Pb2In2O5 (Immm)

Pb2In2O5 was built from Sr2B2O5 (Immm) by replacing B by Al, then replacing Sr by Pb, then replacing Al by In.

Method
r2SCAN: meta-GGA DFT (VASP), gave the structure
G0W0@HSE06: many-body GW (VASP), at the r2SCAN geometry
PBEsol: plane-wave DFT (VASP), relaxed for itself

Computing times, on virtual CPUs of a shared Intel Xeon server
Method | k-points | One run
r2SCAN (VASP) | 8×8×8 | 3.5 min on 8 CPUs
PBEsol (VASP) | 8×8×8 | 2.9 min on 4 CPUs
TPSS (VASP) | 8×8×8 | 6.8 min on 6 CPUs
DD-r2SCANH (VASP) | 4×4×4 | 9 min on 16 CPUs
HSE06 (VASP) | 8×8×8 | 2.4 h on 16 CPUs
G0W0@HSE06 (VASP) | 3×3×3 | 52 min on 16 CPUs
evGW0@PBEsol (VASP) | 3×3×3 | 25 min on 16 CPUs
One run is the wall time to compute the 9-atom cell from scratch, at fixed geometry with those k-points, plus any analysis of its bands, orbitals and charges, which differs between methods. HSE06 (VASP) takes its exact exchange from every second k-point along each axis. One run of DD-r2SCANH (VASP) leaves out the run for its permittivity.

A machine-learned potential finds that this structure, once disturbed, distorts and gains at least 240 meV per atom. The G0W0@HSE06 gap is rough, as its basis and k-mesh aren't fully converged. Spin-orbit coupling is left out of the properties listed below, though the crystal holds Pb.

Structure
data_Pb2In2O5
_symmetry_space_group_name_H-M 'Immm'
_symmetry_Int_Tables_number 71
_cell_length_a 4.023
_cell_length_b 6.216
_cell_length_c 17.676
_cell_angle_alpha 90
_cell_angle_beta 90
_cell_angle_gamma 90
loop_
_atom_site_label
_atom_site_fract_x
_atom_site_fract_y
_atom_site_fract_z
In1 0 0 0.1105
O1 0 0 0
O2 0 0.2358 0.187
Pb1 0 0 0.2972

In has 3 O at 1.95 to 2.00 Å; Pb has 6 O at 2.44 to 2.61 Å.

Stability
At 0 K, the machine-learned potential SevenNet-l3i5 finds it unstable, with imaginary vibration at the zone centre (down to 115i cm⁻¹).

Properties
Band gap (eV): r2SCAN gives 1.08, G0W0@HSE06 gives 2.51, PBEsol gives 0.71
Formation energy (eV/atom): r2SCAN gives −1.061, PBEsol gives −0.950
Volume per atom (Å³): r2SCAN gives 24.56, PBEsol gives 24.22
Harmonic-mean electron mass (m_e): r2SCAN gives 1.056, PBEsol gives 0.898

In r2SCAN the gap is indirect; the valence edge is mainly O p and Pb s; the conduction edge is mainly O p and In s. The self-consistent evGW0@PBEsol in the program VASP gives a band gap of 2.27 eV.